Computed properties of YAu2SnAl (P4/nmm)

This crystal was built from YAu2GaAl (P4/nmm) by replacing Ga by Sn.

The geometry is from r2SCAN (VASP, 450 eV cutoff) under symmetry constraints. Values from PBEsol (VASP), the machine-learned potential SevenNet-l3i5 and LAK (VASP) follow a separate relaxation.

Computing times, on virtual CPUs of a shared Intel Xeon server
Method | k-points | One run
r2SCAN (VASP) | 8×8×3 | 6.2 min on 2 CPUs
PBEsol (VASP) | 8×8×3 | 3.6 min on 1 CPU
LAK (VASP) | 8×8×3 | 4.3 min on 6 CPUs
MS-B86bl (VASP) | 8×8×3 | 4.7 min on 4 CPUs
SevenNet-l3i5 | n/a | 1 s on 1 CPU
One run is the wall time to compute the 10-atom cell from scratch, at fixed geometry with those k-points, plus any analysis of its bands, orbitals and charges, which differs between methods.

A machine-learned potential finds that this structure, once disturbed, distorts and gains at least 12 meV per atom. Optical values are for the mean permittivity over polarisations, from direct transitions, broadened by 0.1 eV or more, and lack excitons, local fields and phonons. They have a k-mesh of their own (14×14×6), which can leave them a few per cent off. Free electrons have Gaussian fillings of 0.2 eV here, and an assumed damping of 0.1 eV. In tests on known metals, the reflectance of orange or red light was typically 5 points off, but up to 30 in coloured ones such as copper and gold. In tests on known crystals, the index and extinction at 193 nm were typically 0.1 off, and at times 0.6. The density of states is a broadened average over interpolated bands, and can be 20% or more from the value at the Fermi level itself.

The crystal is tetragonal (P4/nmm). Its primitive cell in fractional coordinates:
a, b, c = 4.348, 4.348, 11.249 Å; α, β, γ = 90°, 90°, 90°
Al 0 0 0.5
Al 0.5 0.5 0.5
Sn 0.5 0 0.8522
Sn 0 0.5 0.1478
Y 0.5 0 0.2583
Y 0 0.5 0.7417
Au 0 0 0
Au 0.5 0.5 0
Au 0.5 0 0.619
Au 0 0.5 0.381

Property | r2SCAN | PBEsol | SevenNet-l3i5 | LAK
Formation energy (eV/atom) | −0.661 | −0.642 | −0.597 | −0.530
Volume per atom (Å³) | 21.27 | 20.85 | 21.71 | 22.00
Reflectance at 589 nm (%) | 47.6 | 53.3 | n/a | n/a
Refractive index at 589 nm | 3.00 | 3.12 | n/a | n/a
Extinction coefficient at 193 nm | 1.90 | 1.81 | n/a | n/a
Density of states at E_F (states/eV per atom) | 0.27 | 0.29 | n/a | 0.27

It has no band gap in r2SCAN. With 10×10×4 k-points in place of 8×8×3, r2SCAN gives a density of states at E_F of 0.31 states/eV per atom.

At 0 K, SevenNet-l3i5 finds almost no stiffness against one strain.